Relaxed structures: LaIrGa2

In LaIrGa2, every Ga atom was replaced by Si, In, Sn or Pb. Each began in the structure of LaIrGa2, and the atoms and the lattice relaxed within its symmetry.

LaIrSi2 (Cmcm), relaxed in PBEsol:
{"group": "Cmcm", "cell": {"a": 4.288, "b": 16.838, "c": 4.21}, "sites": [["Ir", "4c", 0, 0.3207, 0.25], ["La", "4c", 0, 0.1061, 0.25], ["Si", "4c", 0, 0.2496, 0.75], ["Si", "4c", 0, 0.4607, 0.25]]}

LaIrIn2 (Cmcm), unstable to distortion according to a learned potential, relaxed in r2SCAN:
{"group": "Cmcm", "cell": {"a": 4.077, "b": 20.926, "c": 4.588}, "sites": [["In", "4c", 0, 0.253, 0.25], ["In", "4c", 0, 0.4616, 0.75], ["Ir", "4c", 0, 0.3341, 0.75], ["La", "4c", 0, 0.1183, 0.75]]}

LaIrIn2 (Cmcm), unstable to distortion according to a learned potential, relaxed in PBEsol:
{"group": "Cmcm", "cell": {"a": 3.978, "b": 20.96, "c": 4.543}, "sites": [["In", "4c", 0, 0.2535, 0.25], ["In", "4c", 0, 0.4621, 0.75], ["Ir", "4c", 0, 0.3355, 0.75], ["La", "4c", 0, 0.1182, 0.75]]}

LaIrSn2 (Cmcm), unstable to distortion according to a learned potential, relaxed in PBEsol:
{"group": "Cmcm", "cell": {"a": 4.502, "b": 18.902, "c": 4.597}, "sites": [["Ir", "4c", 0, 0.3226, 0.75], ["La", "4c", 0, 0.1139, 0.75], ["Sn", "4c", 0, 0.2514, 0.25], ["Sn", "4c", 0, 0.4572, 0.75]]}

LaIrSn2 (Cmcm), held on the lattice of LaIrGa2, relaxed in r2SCAN:
{"group": "Cmcm", "cell": {"a": 4.34, "b": 18.101, "c": 4.26}, "sites": [["Ir", "4c", 0, 0.3258, 0.25], ["La", "4c", 0, 0.1088, 0.25], ["Sn", "4c", 0, 0.249, 0.75], ["Sn", "4c", 0, 0.4598, 0.25]]}

LaIrSn2 (Cmcm), held on the lattice of LaIrGa2, relaxed in PBEsol:
{"group": "Cmcm", "cell": {"a": 4.251, "b": 18.146, "c": 4.228}, "sites": [["Ir", "4c", 0, 0.3272, 0.25], ["La", "4c", 0, 0.109, 0.25], ["Sn", "4c", 0, 0.2498, 0.75], ["Sn", "4c", 0, 0.4604, 0.25]]}
